Relaxed structures: SrMgF4

In SrMgF4, one Mg atom in 4 was replaced by Li or Na. All runs used one cell of 24 atoms, in which the atoms and the lattice relaxed.

Li substituting for Mg in SrMgF4 (Cmc21), 1 in 4, spin-polarized, relaxed in PBE (VASP):
24
Lattice="-0.9319 3.8844 5.7144 1.1195 -3.7954 5.6885 6.5469 3.8347 0.1417" pbc="T T T"
F 2.778 0.859 1.605
F 4.293 3.136 1.949
F 0.504 -0.103 2.369
Sr 2.02 2.642 3.146
Li 5.418 3.515 3.545
F 6.001 1.647 3.811
F 2.1 0.534 4.458
F 4.769 -0.583 4.664
F 3.753 2.943 4.806
F 6.054 3.898 5.601
Sr 3.901 5.187 5.973
Mg 1.276 0.362 6.233
Mg 0.26 4.198 6.219
Sr 5.243 1.466 6.271
F 0.986 2.34 6.302
F 1.557 -1.634 6.404
F 3.014 0.755 7.218
F 4.285 3.368 7.697
F 0.616 0.277 8.165
Sr 1.975 2.623 8.71
F 5.821 1.66 9.194
Mg 5.505 3.623 9.243
F 2.478 0.784 10.294
F 6.316 3.639 11.11

Na substituting for Mg in SrMgF4 (Cmc21), 1 in 4, spin-polarized, relaxed in PBE (VASP):
24
Lattice="-0.9389 3.9201 5.785 1.0795 -3.8202 5.7434 6.6528 3.9223 0.1179" pbc="T T T"
F 3.017 0.724 1.458
F 4.146 3.357 1.839
F 0.802 -0.16 2.341
Sr 2.107 2.644 3.074
F 5.47 1.438 3.492
Na 5.566 3.69 3.529
F 5.385 5.819 4.023
F 2.346 0.66 4.647
F 3.653 3.37 4.88
F 7.153 0.33 5.501
F 6.23 3.551 5.698
Sr 4.852 1.41 5.996
F 0.497 2.25 6.131
Mg 1.227 0.346 6.3
Mg 0.296 4.293 6.26
Sr 4.312 5.332 6.378
F 1.932 -1.514 6.625
F 2.815 0.932 7.352
F 4.482 3.104 7.827
F 0.37 0.505 8.156
Sr 2.104 2.724 8.882
Mg 5.578 3.687 9.4
F 2.187 0.652 10.226
F 3.995 2.999 10.522
